Crystal record: Hf2ReMn3 (R-3m)

This crystal was modelled from Hf2MoMn3 (R-3m) by replacing Mo by Re.

Method
Structure relaxed by r2SCAN in our DFT code. Relaxed separately: PBEsol (our DFT code) and the machine-learned potential MACE-MPA-0.

Computing times, on virtual CPUs of a shared AMD EPYC server
Method | k-points | One run
r2SCAN (our DFT code) | 9×9×9 | 2 min on 1 CPU
PBEsol (our DFT code) | 9×9×9 | 91 s on 1 CPU
r2SCAN+SOC (VASP) | 9×9×9 | not given
SCAN (VASP) | 9×9×9 | not given
MACE-MPA-0 | n/a | under 1 s on 1 CPU
PBEsol+DMFT (w2dynamics) | 10×10×10 | not given
One run is the wall time to compute the 6-atom cell from scratch, at fixed geometry with those k-points, plus any analysis of its bands, orbitals and charges, which differs between methods. DMFT's k-points and times are for primitive cells, which can have fewer atoms, and one run covers its bands and all the iterations of its loop.

r2SCAN tends to overstate a metal's moments. The formation energy's elemental references include antiferromagnetic fcc Mn. Bulk Hf2ReMn3 was computed with parallel spins. At its relaxed geometry under PBEsol, one antiparallel start ends about 25 meV per magnetic atom higher, and no other order was tried. That test may not hold for r2SCAN, which finds much larger moments.

Structure
data_Hf2ReMn3
_symmetry_space_group_name_H-M 'R-3m'
_symmetry_Int_Tables_number 166
_cell_length_a 5.113
_cell_length_b 5.113
_cell_length_c 12.15
_cell_angle_alpha 90
_cell_angle_beta 90
_cell_angle_gamma 120
loop_
_atom_site_label
_atom_site_fract_x
_atom_site_fract_y
_atom_site_fract_z
Mn1 0 0.5 0.5
Re1 0 0 0
Hf1 0 0 0.3746

Properties
Property | Method and value
Formation energy (eV/atom) | r2SCAN gives −0.242, PBEsol gives −0.328, MACE-MPA-0 gives −0.342
Spin moment per atom (μB) | r2SCAN gives 0.72, PBEsol gives 0.48
Volume per atom (Å³) | r2SCAN gives 15.28, PBEsol gives 14.53, MACE-MPA-0 gives 14.94
Bulk modulus (GPa) | r2SCAN gives 177, PBEsol gives 217, MACE-MPA-0 gives 196

It has no band gap in r2SCAN. The hybrid HSE06 in our DFT code has no result, as its electronic state failed the program's own checks. The hybrid HSE03 in our DFT code has no result, as its electronic state failed the program's own checks. Dynamical mean-field theory (PBEsol+DMFT in w2dynamics; U = 6 eV and J = 0.76 eV on Mn d) describes the paramagnet at 600 K. Such results depend on U and J. The paramagnet is a metal whose quasiparticles are damped, so its mass enhancement is rough. It has a mass enhancement of 2.1 and unscreened d moments of up to 1.1 μB.

Stability
At 0 K, PBEsol finds no imaginary vibration at the zone centre.